Relaxed structures: Ni3Ag3Sn2

In Ni3Ag3Sn2, every Ag atom was replaced by Cu, In or Au. Each began in the structure of Ni3Ag3Sn2, and the atoms and the lattice relaxed within its symmetry.

Ni3Ag3Sn2 (Pm), relaxed in r2SCAN (VASP):
{"group": "Pm", "cell": {"a": 5.447, "b": 4.282, "c": 5.466, "beta": 100.17}, "sites": [["Ag", "1a", 0.1015, 0, 0.688], ["Ag", "1a", 0.1662, 0, 0.189], ["Ag", "1b", 0.8697, 0.5, 0.3283], ["Ni", "1a", 0.6321, 0, 0.4885], ["Ni", "1b", 0.3617, 0.5, 0.9835], ["Ni", "1b", 0.832, 0.5, 0.8216], ["Sn", "1a", 0.6432, 0, 0.9858], ["Sn", "1b", 0.3936, 0.5, 0.5153]]}

Ni3In3Sn2 (Pm), relaxed in PBEsol (VASP):
{"group": "Pm", "cell": {"a": 6.469, "b": 3.488, "c": 6.623, "beta": 98.44}, "sites": [["In", "1a", 0.2414, 0, 0.076], ["In", "1a", 0.6991, 0, 0.1925], ["In", "1b", 0.8202, 0.5, 0.8591], ["Ni", "1a", 0.5049, 0, 0.7962], ["Ni", "1b", 0.0282, 0.5, 0.2557], ["Ni", "1b", 0.2164, 0.5, 0.7825], ["Sn", "1a", 0.0386, 0, 0.5482], ["Sn", "1b", 0.4512, 0.5, 0.4897]]}

Ni3Au3Sn2 (Pm), relaxed in r2SCAN (VASP) (doubtful):
{"group": "Pm", "cell": {"a": 5.344, "b": 4.327, "c": 5.482, "beta": 92.05}, "sites": [["Au", "1a", 0.1028, 0, 0.7603], ["Au", "1a", 0.1947, 0, 0.2614], ["Au", "1b", 0.8512, 0.5, 0.2489], ["Ni", "1a", 0.682, 0, 0.4768], ["Ni", "1b", 0.3535, 0.5, 0.0026], ["Ni", "1b", 0.8052, 0.5, 0.7496], ["Sn", "1a", 0.6333, 0, 0.97], ["Sn", "1b", 0.3774, 0.5, 0.5303]]}

Ni3Au3Sn2 (Pm), relaxed in PBEsol (VASP):
{"group": "Pm", "cell": {"a": 5.238, "b": 4.333, "c": 5.449, "beta": 91.52}, "sites": [["Au", "1a", 0.1099, 0, 0.7622], ["Au", "1a", 0.1891, 0, 0.2639], ["Au", "1b", 0.8493, 0.5, 0.2444], ["Ni", "1a", 0.6837, 0, 0.4781], ["Ni", "1b", 0.3447, 0.5, 0.0046], ["Ni", "1b", 0.8132, 0.5, 0.7472], ["Sn", "1a", 0.6332, 0, 0.9709], ["Sn", "1b", 0.3769, 0.5, 0.5288]]}

Ni3In3Sn2 (Pm), held on the lattice of Ni3Ag3Sn2, relaxed in r2SCAN (VASP):
{"group": "Pm", "cell": {"a": 5.449, "b": 4.282, "c": 5.466, "beta": 100.18}, "sites": [["In", "1a", 0.0881, 0, 0.7304], ["In", "1a", 0.2132, 0, 0.2397], ["In", "1b", 0.854, 0.5, 0.2859], ["Ni", "1a", 0.6771, 0, 0.4638], ["Ni", "1b", 0.2918, 0.5, 0.9806], ["Ni", "1b", 0.834, 0.5, 0.7953], ["Sn", "1a", 0.6246, 0, 0.9568], ["Sn", "1b", 0.4172, 0.5, 0.5474]]}

Ni3In3Sn2 (Pm), held on the lattice of Ni3Ag3Sn2, relaxed in PBEsol (VASP):
{"group": "Pm", "cell": {"a": 5.38, "b": 4.255, "c": 5.432, "beta": 100.38}, "sites": [["In", "1a", 0.0908, 0, 0.7292], ["In", "1a", 0.2062, 0, 0.2375], ["In", "1b", 0.8494, 0.5, 0.2856], ["Ni", "1a", 0.6739, 0, 0.4643], ["Ni", "1b", 0.3012, 0.5, 0.9873], ["Ni", "1b", 0.8386, 0.5, 0.7944], ["Sn", "1a", 0.6255, 0, 0.9551], ["Sn", "1b", 0.4143, 0.5, 0.5466]]}
